Relaxed structures: MgHg2S3

In MgHg2S3, a fraction x of the Mg atoms was replaced by Be. Every composition used one cell of 12 atoms with 2 of these sites, and the atoms and the lattice relaxed.

MgHg2S3 (Cmc21), relaxed in PBEsol (Quantum ESPRESSO):
{"group": "Cmc2_1", "cell": {"a": 12.29, "b": 7.1, "c": 6.711}, "sites": [["Hg", "8b", 0.1652, 0.3286, 0.4988], ["Mg", "4a", 0, 0.1665, 0.0006], ["S", "4a", 0, 0.1532, 0.3649], ["S", "8b", 0.1618, 0.3312, 0.8789]]}

MgHg2S3 (Cmc21), relaxed in LDA (VASP):
{"group": "Cmc2_1", "cell": {"a": 12.178, "b": 7.036, "c": 6.658}, "sites": [["Hg", "8b", 0.1651, 0.3284, 0.4991], ["Mg", "4a", 0, 0.1665, 0.0006], ["S", "4a", 0, 0.1527, 0.3643], ["S", "8b", 0.1616, 0.3311, 0.8789]]}

MgHg2S3 (Cmc21), relaxed in optPBE-vdW (VASP):
{"group": "Cmc2_1", "cell": {"a": 12.515, "b": 7.236, "c": 6.85}, "sites": [["Hg", "8b", 0.1645, 0.3278, 0.4991], ["Mg", "4a", 0, 0.1647, 0.0006], ["S", "4a", 0, 0.148, 0.3596], ["S", "8b", 0.1593, 0.3288, 0.8812]]}

MgHg2S3 (Cmc21), relaxed in TPSS (VASP):
{"group": "Cmc2_1", "cell": {"a": 12.503, "b": 7.227, "c": 6.801}, "sites": [["Hg", "8b", 0.1647, 0.3285, 0.4978], ["Mg", "4a", 0, 0.1654, 0.0002], ["S", "4a", 0, 0.1502, 0.3626], ["S", "8b", 0.1603, 0.3294, 0.8811]]}

MgBeHg4S6 (Cm), relaxed in PBEsol (Quantum ESPRESSO):
{"group": "Cm", "cell": {"a": 6.9, "b": 11.929, "c": 6.563, "beta": 90.18}, "sites": [["Be", "2a", 0.1671, 0, 0.0053], ["Hg", "4b", 0.1708, 0.3362, 0.0009], ["Hg", "4b", 0.321, 0.1566, 0.4955], ["Mg", "2a", 0.3479, 0.5, 0.4995], ["S", "2a", 0.1526, 0, 0.6839], ["S", "2a", 0.382, 0.5, 0.1273], ["S", "4b", 0.1695, 0.3381, 0.614], ["S", "4b", 0.314, 0.1455, 0.1108]]}

MgBeHg4S6 (Cm), relaxed in LDA (VASP):
{"group": "Cm", "cell": {"a": 6.84, "b": 11.82, "c": 6.516, "beta": 90.19}, "sites": [["Be", "2a", 0.1671, 0, 0.005], ["Hg", "4b", 0.1708, 0.3362, 0.0011], ["Hg", "4b", 0.3209, 0.1565, 0.4956], ["Mg", "2a", 0.3481, 0.5, 0.4985], ["S", "2a", 0.1518, 0, 0.6843], ["S", "2a", 0.3824, 0.5, 0.1274], ["S", "4b", 0.1696, 0.3384, 0.6141], ["S", "4b", 0.314, 0.1454, 0.1108]]}

MgBeHg4S6 (Cm), relaxed in optPBE-vdW (VASP):
{"group": "Cm", "cell": {"a": 7.05, "b": 12.179, "c": 6.685, "beta": 90.15}, "sites": [["Be", "2a", 0.1652, 0, 0.0053], ["Hg", "4b", 0.1711, 0.3368, 0.0007], ["Hg", "4b", 0.3213, 0.156, 0.4967], ["Mg", "2a", 0.3489, 0.5, 0.5003], ["S", "2a", 0.1475, 0, 0.6857], ["S", "2a", 0.3853, 0.5, 0.1325], ["S", "4b", 0.1721, 0.3401, 0.6111], ["S", "4b", 0.3119, 0.1438, 0.1088]]}

MgBeHg4S6 (Cm), relaxed in TPSS (VASP):
{"group": "Cm", "cell": {"a": 7.031, "b": 12.145, "c": 6.647, "beta": 90.15}, "sites": [["Be", "2a", 0.1661, 0, 0.0056], ["Hg", "4b", 0.1711, 0.3367, 0.0013], ["Hg", "4b", 0.3215, 0.156, 0.497], ["Mg", "2a", 0.3478, 0.5, 0.5006], ["S", "2a", 0.149, 0, 0.6843], ["S", "2a", 0.384, 0.5, 0.1301], ["S", "4b", 0.1711, 0.3392, 0.6115], ["S", "4b", 0.3128, 0.1445, 0.1091]]}

BeHg2S3 (Cmc21), relaxed in PBEsol (Quantum ESPRESSO):
{"group": "Cmc2_1", "cell": {"a": 11.646, "b": 6.758, "c": 6.34}, "sites": [["Be", "4a", 0, 0.1529, 0.9942], ["Hg", "8b", 0.1569, 0.3268, 0.499], ["S", "4a", 0, 0.1191, 0.3309], ["S", "8b", 0.146, 0.3099, 0.8988]]}

BeHg2S3 (Cmc21), relaxed in optPBE-vdW (VASP):
{"group": "Cmc2_1", "cell": {"a": 11.907, "b": 6.904, "c": 6.463}, "sites": [["Be", "4a", 0, 0.1516, 0.9932], ["Hg", "8b", 0.1563, 0.3273, 0.4988], ["S", "4a", 0, 0.1166, 0.3286], ["S", "8b", 0.1446, 0.3073, 0.9007]]}

BeHg2S3 (Cmc21), relaxed in HSE06 (VASP):
{"group": "Cmc2_1", "cell": {"a": 11.75, "b": 6.802, "c": 6.379}, "sites": [["Be", "4a", 0, 0.1528, 0.9934], ["Hg", "8b", 0.1575, 0.3262, 0.4989], ["S", "4a", 0, 0.1201, 0.3318], ["S", "8b", 0.1457, 0.3097, 0.8989]]}
